Relaxed structures: YCuO2

Biaxial strain was applied to YCuO2 in the (0001) plane. Positive strain is tensile. The atoms and the rest of the lattice relaxed, so that the only stress is the imposed one.

YCuO2 (R-3m), relaxed in HSE06 (VASP):
{"group": "R-3m", "cell": {"a": 3.522, "c": 17.119}, "sites": [["Cu", "3b", 0, 0, 0.5], ["O", "6c", 0, 0, 0.3934], ["Y", "3a", 0, 0, 0]]}

YCuO2 (R-3m), relaxed in PBEsol (GPAW):
{"group": "R-3m", "cell": {"a": 3.502, "c": 16.99}, "sites": [["Cu", "3b", 0, 0, 0.5], ["O", "6c", 0, 0, 0.393], ["Y", "3a", 0, 0, 0]]}

YCuO2 (R-3m), +1% biaxial strain in the (0001) plane, relaxed in HSE06 (VASP):
{"group": "R-3m", "cell": {"a": 3.557, "c": 17.016}, "sites": [["Cu", "3b", 0, 0, 0.5], ["O", "6c", 0, 0, 0.3928], ["Y", "3a", 0, 0, 0]]}

YCuO2 (R-3m), +1% biaxial strain in the (0001) plane, relaxed in PBEsol (GPAW):
{"group": "R-3m", "cell": {"a": 3.537, "c": 16.879}, "sites": [["Cu", "3b", 0, 0, 0.5], ["O", "6c", 0, 0, 0.3924], ["Y", "3a", 0, 0, 0]]}

YCuO2 (R-3m), +1% biaxial strain in the (0001) plane, relaxed in r2SCAN (VASP):
{"group": "R-3m", "cell": {"a": 3.566, "c": 16.949}, "sites": [["Cu", "3b", 0, 0, 0.5], ["O", "6c", 0, 0, 0.3929], ["Y", "3a", 0, 0, 0]]}

YCuO2 (R-3m), +2% biaxial strain in the (0001) plane, relaxed in HSE06 (VASP):
{"group": "R-3m", "cell": {"a": 3.592, "c": 16.915}, "sites": [["Cu", "3b", 0, 0, 0.5], ["O", "6c", 0, 0, 0.3923], ["Y", "3a", 0, 0, 0]]}

YCuO2 (R-3m), +2% biaxial strain in the (0001) plane, relaxed in PBEsol (GPAW):
{"group": "R-3m", "cell": {"a": 3.572, "c": 16.769}, "sites": [["Cu", "3b", 0, 0, 0.5], ["O", "6c", 0, 0, 0.3918], ["Y", "3a", 0, 0, 0]]}

YCuO2 (R-3m), +2% biaxial strain in the (0001) plane, relaxed in r2SCAN (VASP):
{"group": "R-3m", "cell": {"a": 3.601, "c": 16.84}, "sites": [["Cu", "3b", 0, 0, 0.5], ["O", "6c", 0, 0, 0.3923], ["Y", "3a", 0, 0, 0]]}

YCuO2 (R-3m), +3% biaxial strain in the (0001) plane, relaxed in HSE06 (VASP):
{"group": "R-3m", "cell": {"a": 3.627, "c": 16.813}, "sites": [["Cu", "3b", 0, 0, 0.5], ["O", "6c", 0, 0, 0.3917], ["Y", "3a", 0, 0, 0]]}

YCuO2 (R-3m), +3% biaxial strain in the (0001) plane, relaxed in PBEsol (GPAW):
{"group": "R-3m", "cell": {"a": 3.607, "c": 16.66}, "sites": [["Cu", "3b", 0, 0, 0.5], ["O", "6c", 0, 0, 0.3911], ["Y", "3a", 0, 0, 0]]}

YCuO2 (R-3m), +3% biaxial strain in the (0001) plane, relaxed in r2SCAN (VASP):
{"group": "R-3m", "cell": {"a": 3.637, "c": 16.734}, "sites": [["Cu", "3b", 0, 0, 0.5], ["O", "6c", 0, 0, 0.3917], ["Y", "3a", 0, 0, 0]]}

YCuO2 (R-3m), +3% biaxial strain in the (0001) plane, other dimensions held, relaxed in HSE06 (VASP):
{"group": "R-3m", "cell": {"a": 3.627, "c": 17.119}, "sites": [["Cu", "3b", 0, 0, 0.5], ["O", "6c", 0, 0, 0.3924], ["Y", "3a", 0, 0, 0]]}

YCuO2 (R-3m), +3% biaxial strain in the (0001) plane, other dimensions held, relaxed in PBEsol (GPAW):
{"group": "R-3m", "cell": {"a": 3.607, "c": 16.99}, "sites": [["Cu", "3b", 0, 0, 0.5], ["O", "6c", 0, 0, 0.392], ["Y", "3a", 0, 0, 0]]}

YCuO2 (R-3m), +3% biaxial strain in the (0001) plane, other dimensions held, relaxed in r2SCAN (VASP):
{"group": "R-3m", "cell": {"a": 3.637, "c": 17.059}, "sites": [["Cu", "3b", 0, 0, 0.5], ["O", "6c", 0, 0, 0.3925], ["Y", "3a", 0, 0, 0]]}
